Relaxed structures: KNi2Se2

One point defect at a time was put into KNi2Se2: K vacancy; Ni vacancy; Ni-on-Se antisite. The perfect cell has 25 atoms. Its lattice was held, and the atoms relaxed.

A neutral Ni-on-Se antisite in KNi2Se2 (I4/mmm), 25-atom cell, spin-polarized, relaxed in PBEsol (VASP):
{"group": "I4", "cell": {"a": 8.666, "c": 12.809}, "sites": [["K", "2a", 0, 0, 0.0012], ["K", "8c", 0.1057, 0.3219, 0.5025], ["Ni", "2a", 0, 0, 0.5922], ["Ni", "4b", 0, 0.5, 0.2515], ["Ni", "8c", 0.0826, 0.8169, 0.7282], ["Ni", "8c", 0.084, 0.812, 0.2707], ["Se", "2a", 0, 0, 0.4008], ["Se", "8c", 0.1012, 0.2879, 0.8407], ["Se", "8c", 0.1053, 0.2903, 0.1586]]}
